Relaxed structures: K2PtCl4

In K2PtCl4, one Pt atom in 4 was replaced by Pd or Sb. All runs used one cell of 28 atoms, in which the atoms and the lattice relaxed.

Pd substituting for Pt in K2PtCl4 (P4/mmm), 1 in 4, relaxed in r2SCAN:
{"group": "I4/mmm", "cell": {"a": 9.963, "c": 16.459}, "sites": [["Cl", "8i", 0, 0.2329, 0], ["Cl", "8j", 0, 0.2324, 0.5], ["Cl", "16n", 0, 0.2324, 0.2496], ["K", "16m", 0.2497, 0.2497, 0.3753], ["Pd", "2a", 0, 0, 0], ["Pt", "2b", 0, 0, 0.5], ["Pt", "4e", 0, 0, 0.2495]]}

Pd substituting for Pt in K2PtCl4 (P4/mmm), 1 in 4, relaxed in PBEsol:
{"group": "I4/mmm", "cell": {"a": 9.854, "c": 16.47}, "sites": [["Cl", "8i", 0, 0.2329, 0], ["Cl", "8j", 0, 0.233, 0.5], ["Cl", "16n", 0, 0.2329, 0.2497], ["K", "16m", 0.2498, 0.2498, 0.3754], ["Pd", "2a", 0, 0, 0], ["Pt", "2b", 0, 0, 0.5], ["Pt", "4e", 0, 0, 0.2496]]}

Pd substituting for Pt in K2PtCl4 (P4/mmm), 1 in 4, relaxed in r2SCAN+D3(BJ)-ATM:
{"group": "I4/mmm", "cell": {"a": 9.879, "c": 16.246}, "sites": [["Cl", "8i", 0, 0.2346, 0], ["Cl", "8j", 0, 0.2342, 0.5], ["Cl", "16n", 0, 0.2342, 0.2495], ["K", "16m", 0.2497, 0.2497, 0.3753], ["Pd", "2a", 0, 0, 0], ["Pt", "2b", 0, 0, 0.5], ["Pt", "4e", 0, 0, 0.2493]]}

Sb substituting for Pt in K2PtCl4 (P4/mmm), 1 in 4, spin-polarized, relaxed in r2SCAN:
{"group": "I4/mmm", "cell": {"a": 10.13, "c": 16.237}, "sites": [["Cl", "8i", 0, 0.2618, 0], ["Cl", "8j", 0, 0.2281, 0.5], ["Cl", "16n", 0, 0.2288, 0.2459], ["K", "16m", 0.2452, 0.2452, 0.3754], ["Pt", "2b", 0, 0, 0.5], ["Pt", "4e", 0, 0, 0.2445], ["Sb", "2a", 0, 0, 0]]}

Sb substituting for Pt in K2PtCl4 (P4/mmm), 1 in 4, spin-polarized, relaxed in PBEsol:
{"group": "I4/mmm", "cell": {"a": 10.033, "c": 16.156}, "sites": [["Cl", "8i", 0, 0.263, 0], ["Cl", "8j", 0, 0.2285, 0.5], ["Cl", "16n", 0, 0.2291, 0.2446], ["K", "16m", 0.245, 0.245, 0.3755], ["Pt", "2b", 0, 0, 0.5], ["Pt", "4e", 0, 0, 0.2423], ["Sb", "2a", 0, 0, 0]]}

Sb substituting for Pt in K2PtCl4 (P4/mmm), 1 in 4, spin-polarized, relaxed in r2SCAN+D3(BJ)-ATM:
{"group": "I4/mmm", "cell": {"a": 10.045, "c": 16.009}, "sites": [["Cl", "8i", 0, 0.2638, 0], ["Cl", "8j", 0, 0.2298, 0.5], ["Cl", "16n", 0, 0.2306, 0.2458], ["K", "16m", 0.2455, 0.2455, 0.3754], ["Pt", "2b", 0, 0, 0.5], ["Pt", "4e", 0, 0, 0.2442], ["Sb", "2a", 0, 0, 0]]}
